Li8PNH2 (I-4)

This crystal was modelled from Li4NH (I41/a) by replacing 50% of the N by P in an ordered pattern.

The geometry is from PBEsol (VASP, 520 eV cutoff) under symmetry constraints. Single-point runs followed with the hybrid B3LYP (Quantum ESPRESSO) and r2SCAN (GPAW). Values from the machine-learned potential PET-MAD-S 1.6 follow a separate relaxation.

Computing times, on virtual CPUs of a shared Intel Xeon server
Method | k-points | One run
PBEsol (VASP) | 8×8×8 | not given
r2SCAN (GPAW) | 8×8×8 | 7.7 min on 4 CPUs
B3LYP (Quantum ESPRESSO) | 4×4×4 | not given
PET-MAD-S 1.6 | n/a | under 1 s on 1 CPU
One run is the wall time to compute the 12-atom cell from scratch, at fixed geometry with those k-points, plus any analysis of its bands, orbitals and charges, which differs between methods.

The formation energy's elemental references include orthorhombic P.

{"space_group": "I-4 (No. 82)", "abc_angstrom": [5.087, 5.087, 10.899], "angles": [90, 90, 90], "sites": [["H", "2a", 0, 0, 0], ["H", "2c", 0, 0.5, 0.25], ["Li", "8g", 0.7111, 0.1336, 0.0912], ["Li", "8g", 0.2942, 0.3103, 0.1811], ["P", "2b", 0, 0, 0.5], ["N", "2d", 0.5, 0, 0.25]]}

Property | Method and value
Band gap (eV) | PBEsol gives 1.43, B3LYP gives 2.93, r2SCAN gives 1.88
Formation energy (eV/atom) | PBEsol gives −0.456, PET-MAD-S 1.6 gives −0.486
Volume per atom (Å³) | PBEsol gives 11.75, PET-MAD-S 1.6 gives 12.07
Mean static permittivity | PBEsol gives 26.3
Bulk modulus (GPa) | PBEsol gives 37, PET-MAD-S 1.6 gives 34
Harmonic-mean electron mass (m_e) | PBEsol gives 0.404
Harmonic-mean hole mass (m_e) | PBEsol gives 1.67

In PBEsol the gap is indirect; the valence edge is mainly N p and P p; the conduction edge is mainly Li p. Local-orbital vdW-DF2 in the program SIESTA disagrees on the formation energy, giving −0.655 eV/atom.

At 0 K, PBEsol finds no imaginary vibration at the zone centre. Its PBEsol energy of mixing from Li4NH and Li4PH in the I41/a structure is +29 meV/atom.